Tetragonal Cd2HfTiO6 from first principles

This crystal was modelled from Sr2HfSnO6 (I4/m; itself made from SrSnO3 by substitution) by replacing Sr by Cd, then replacing Sn by Ti.

The geometry is from PBE (VASP, 520 eV cutoff) under symmetry constraints. Values from the machine-learned potential SevenNet-0 follow a separate relaxation.

Computing times, on virtual CPUs of a shared server
Method | k-points | One run
PBE (VASP) | 6×6×6 | 2.7 min on 1 CPU
SevenNet-0 | n/a | under 1 s on 1 CPU
One run is the wall time to compute the 10-atom cell from scratch, at fixed geometry with those k-points, plus any analysis of its bands, orbitals and charges, which differs between methods.

A machine-learned potential finds that this structure, once disturbed, distorts and gains at least 64 meV per atom. In PBE, the valence edge lies off the points of symmetry and was only roughly located, which at times puts the hole mass 10% or more off.

The crystal is tetragonal (I4/m). Its primitive cell in extended XYZ format, in Å:
10
Lattice="2.783 2.783 -3.9469 -2.783 -2.783 -3.9469 -2.783 2.783 3.9469" pbc="T T T"
O -0.947 1.772 0
O 1.011 1.836 -3.947
O -3.794 0.947 0
O -1.836 1.011 -3.947
O 0 0 -5.983
O 0 0 -1.911
Cd -2.783 0 -1.973
Cd 0 2.783 -1.973
Ti 0 0 0
Hf 0 0 -3.947

Hf has 6 O at 2.04 to 2.10 Å; Ti has 6 O at 1.91 to 2.01 Å; Cd has 8 O at 2.41 to 2.78 Å.

At 0 K, SevenNet-0 finds it unstable, with imaginary vibration at the zone centre (down to 178i cm⁻¹).

Band gap (eV): PBE gives 1.43
Formation energy (eV/atom): PBE gives −2.321, SevenNet-0 gives −2.345
Volume per atom (Å³): PBE gives 12.23, SevenNet-0 gives 12.22
Harmonic-mean electron mass (m_e): PBE gives 0.291
Harmonic-mean hole mass (m_e): PBE gives 2.49

In PBE the gap is nearly direct; the valence edge is mainly O p; the conduction edge is mainly Cd s, O p and O s.